Crystal record: In4GaAlN3As3 (Cm)

This crystal was derived from Ga5AlN3As3 (P31m; itself made from GaN by substitution) by replacing 80% of the Ga by In in an ordered pattern.

VASP relaxed the cell in r2SCAN, with PBE PAW potentials (N, Al, Ga_d, As, In_d), a 520 eV cutoff, Gaussian smearing of 0.1 eV. That geometry also served for the hybrid HSE06 (VASP). A copy was also relaxed with PBEsol (VASP) and the machine-learned potential PET-OMAD-S.

Computing times, on virtual CPUs of a shared Intel Xeon server
Method | k-points | One run
r2SCAN (VASP) | 7×7×6 | 5.1 min on 12 CPUs
PBEsol (VASP) | 7×7×6 | 3.3 min on 4 CPUs
HSE06 (VASP) | 6×6×6 | 86 min on 16 CPUs
PET-OMAD-S | n/a | under 1 s on 1 CPU
One run is the wall time to compute the 12-atom cell from scratch, at fixed geometry with those k-points, plus any analysis of its bands, orbitals and charges, which differs between methods. HSE06 (VASP) takes its exact exchange from every second k-point along each axis.

HSE06 tends to make a metal's bands too wide and its moments too large, so a GGA is often nearer to measurement. The density of states is a broadened average over interpolated bands, and can be 20% or more from the value at the Fermi level itself.

Monoclinic, Cm (No. 8), with a = 6.534 Å, b = 11.294 Å, c = 6.357 Å, β = 90.3°
N 4b (0.148, 0.1483, 0.386), 2a (0.705, 0, 0.360)
Al 2a (0.998, 0, 0.447)
In 4b (0.001, 0.3337, 0.464), 4b (0.159, 0.1589, 0.044)
Ga 2a (0.684, 0, 0.054)
As 4b (0.010, 0.3438, 0.882), 2a (0.977, 0, 0.836)

Property | Method and value
Formation energy (eV/atom) | r2SCAN gives −0.174, PBEsol gives −0.062, PET-OMAD-S gives −0.056
Volume per atom (Å³) | r2SCAN gives 19.55, PBEsol gives 19.36, PET-OMAD-S gives 19.44
Bulk modulus (GPa) | PET-OMAD-S gives 82
Density of states within 0.4 eV of E_F (states/eV per atom) | r2SCAN gives 0.15, HSE06 gives 0.10, PBEsol gives 0.19

It has no band gap in r2SCAN. It has none in HSE06 either.

At 0 K, PET-OMAD-S finds no imaginary vibration at the zone centre. Its r2SCAN energy of mixing from Ga5AlN3As3 and In5AlN3As3 in the P31m structure is −43 meV/atom.